Mg3Cd2Be3S8 (Cmm2)

Mg3Cd2Be3S8 was derived from Mg3Cd2Zn3Se8 (Cmm2; itself made from CdZn3Se4 by substitution) by replacing Se by S, then replacing Zn by Be.

VASP relaxed the cell in r2SCAN, with PBE PAW potentials (Be, Mg, S, Cd), a 450 eV cutoff, Gaussian smearing of 0.02 eV. That geometry also served for the hybrid HSE06@PBE (GPAW). A copy was also relaxed with PBEsol (VASP).

Computing times, on virtual CPUs of a shared server
Method | k-points | One run
r2SCAN (VASP) | 5×5×2 | not given
r2SCAN (GPAW) | 5×5×2 | 8.6 min on 8 CPUs
PBEsol (VASP) | 5×5×2 | not given
TPSS (Quantum ESPRESSO) | 5×5×2 | not given
HSE06@PBE (GPAW) | 3×3×1 | 56 s on 4 CPUs
One run is the wall time to compute the 16-atom cell from scratch, at fixed geometry with those k-points, plus any analysis of its bands, orbitals and charges, which differs between methods.

The formation energy's elemental references include the S8 molecule.

{"space_group": "Cmm2 (No. 35)", "abc_angstrom": [7.585, 7.616, 11.003], "angles": [90, 90, 90], "sites": [["Mg", "4c", 0.25, 0.25, 0.2385], ["Mg", "2b", 0, 0.5, 0.5198], ["Be", "2b", 0, 0.5, 0.9798], ["Be", "4c", 0.25, 0.25, 0.7616], ["S", "4d", 0.2583, 0, 0.3741], ["S", "4e", 0, 0.2823, 0.1031], ["S", "4d", 0.2746, 0, 0.8608], ["S", "4e", 0, 0.2517, 0.6614], ["Cd", "2a", 0, 0, 0.9862], ["Cd", "2a", 0, 0, 0.5154]]}

Property | r2SCAN | HSE06@PBE | PBEsol
Band gap (eV) | 3.45 | 3.87 | 2.79
Formation energy (eV/atom) | −1.204 | n/a | −1.029
Volume per atom (Å³) | 19.86 | n/a | 19.54
Harmonic-mean electron mass (m_e) | 0.278 | n/a | 0.258

In r2SCAN the gap is direct; the valence edge is mainly S p; the conduction edge is mainly S s and Cd s.

At 0 K, the machine-learned potential PET-OMat-S finds no imaginary vibration in a supercell of 64 atoms.